Magnetic moments of KFe6Au4 (Fddd)

The starting structure is that of KAu4Sn6 (Fddd), with Sn replaced by Fe.

Method
VASP relaxed the atoms and the lattice in PBE, with PBE PAW potentials (K_sv, Fe_pv, Au), a 520 eV cutoff, Gaussian smearing of 0.1 eV and 5×5×5 k-points along the computed cell's own vectors. The spins are collinear and spin–orbit coupling is left out, so no moment has an orbital part. An atom's moment is the part within a sphere round it, so the atoms' moments needn't add up to the cell's. In a test, such moments on V to Ni lay typically 0.2 to 0.4 μB from measured ordered moments. In a test, a search of spin orders like the one below ended with antiparallel spins for three in four known antiferromagnets, and with parallel ones for seven in eight ferromagnets.

Computing times, on virtual CPUs of a shared Intel Xeon server
Method | k-points | Work | Runs | Total CPU time
PBE (VASP) | 5×5×5 | 1 cell of 22 atoms, relaxed | 4 | 13 h
A total includes any relaxation, mostly from another method's geometry, and further runs for band edges, spin states, other properties or references, whose cells and meshes can differ.

A machine-learned potential finds that the relaxed structure, once disturbed, distorts and gains about 39 meV per atom or more. The atoms moved far, or the cell changed much in shape, as it relaxed. So its bonds may not be those of the starting structure. The PBE formation energy is against the pure elements, each relaxed by the same method, and has no fitted corrections. In a test on known compounds, such values lay typically 0.05 eV per atom from measured enthalpies, and over 0.18 in one case of ten.

Structure
The crystal is orthorhombic (Fddd). Its 22-atom cell in POSCAR format:
KFe6Au4
1.0
3.8138 4.8844 0
-3.8138 4.8844 0
3.8138 0 10.5478
K Fe Au
2 12 8
Direct
0 0 0
0.25 0.25 0.5
0.7936 0.68 0.699
0.6109 0.6109 0
0.68 0.7936 0.301
0.7426 0.231 0.801
0.4564 0.57 0.801
0.8609 0.8609 0.5
0.231 0.7426 0.199
0.5074 0.019 0.699
0.6391 0.6391 0.5
0.3891 0.3891 0
0.019 0.5074 0.301
0.57 0.4564 0.199
0.8401 0.1599 0.3198
0.9582 0.5418 0.0836
0.2918 0.7082 0.4164
0.5418 0.9582 0.9164
0.0901 0.4099 0.8198
0.1599 0.8401 0.6802
0.7082 0.2918 0.5836
0.4099 0.0901 0.1802

Spin moments in μB, in the same order of atoms:
PBE: 0.00 0.00 2.84 2.67 2.84 2.84 2.84 2.67 2.84 2.84 2.67 2.67 2.84 2.84 0.06 0.11 0.11 0.11 0.06 0.06 0.11 0.06

Results
Net spin moment of the 22-atom cell: PBE gives 34.39 μB
Formation energy: PBE gives 0.295 eV/atom
Volume: PBE gives 17.86 Å³ per atom

In PBE the state given has parallel spins, and no gap or one of under 0.1 eV. Its spins started with sizes of 3 μB on Fe. The crystal was first relaxed from a start with parallel spins, and two other patterns of signs were then tried at that geometry. The first state is the one given. The nearest other had antiparallel spins that don't cancel, with a net moment of 28.32 μB for this cell, and lay 60 meV per atom of Fe above it. An order that wasn't tried may lie lower. The relaxation kept the symmetry of the atoms and their starting spins. Any distortions of under 0.02 Å were then averaged out.

As the formation energy is positive, the crystal is unstable against its elements in this method.